Relaxed structures: Cu2ZnSnSe4

In Cu2ZnSnSe4, one Cu atom in 8 was replaced by Ni or Ag. All runs used one cell of 32 atoms, in which the atoms and the lattice relaxed.

Ni substituting for Cu in Cu2ZnSnSe4 (I-42m), 1 in 8, spin-polarized, relaxed in PBE (GPAW):
{"group": "I-4", "cell": {"a": 8.127, "c": 23.131}, "sites": [["Cu", "2a", 0, 0, 0], ["Cu", "2c", 0, 0.5, 0.25], ["Cu", "2d", 0, 0.5, 0.75], ["Cu", "4e", 0, 0, 0.25], ["Cu", "4f", 0, 0.5, 0.0012], ["Ni", "2b", 0, 0, 0.5], ["Se", "8g", 0.0083, 0.7497, 0.9425], ["Se", "8g", 0.0088, 0.25, 0.6921], ["Se", "8g", 0.0111, 0.7576, 0.4446], ["Se", "8g", 0.0126, 0.2501, 0.1923], ["Sn", "8g", 0.2479, 0.2518, 0.375], ["Zn", "8g", 0.2481, 0.2506, 0.6244]]}

Ag substituting for Cu in Cu2ZnSnSe4 (I-42m), 1 in 8, relaxed in PBE (GPAW):
{"group": "I-4", "cell": {"a": 8.194, "c": 23.222}, "sites": [["Ag", "2b", 0, 0, 0.5], ["Cu", "2a", 0, 0, 0], ["Cu", "2c", 0, 0.5, 0.25], ["Cu", "2d", 0, 0.5, 0.75], ["Cu", "4e", 0, 0, 0.2523], ["Cu", "4f", 0, 0.5, 0.5025], ["Se", "8g", 0.0076, 0.2472, 0.1943], ["Se", "8g", 0.0085, 0.7513, 0.9417], ["Se", "8g", 0.0088, 0.2515, 0.692], ["Se", "8g", 0.0097, 0.7343, 0.4375], ["Sn", "8g", 0.248, 0.7514, 0.1263], ["Zn", "8g", 0.2469, 0.2469, 0.1269]]}
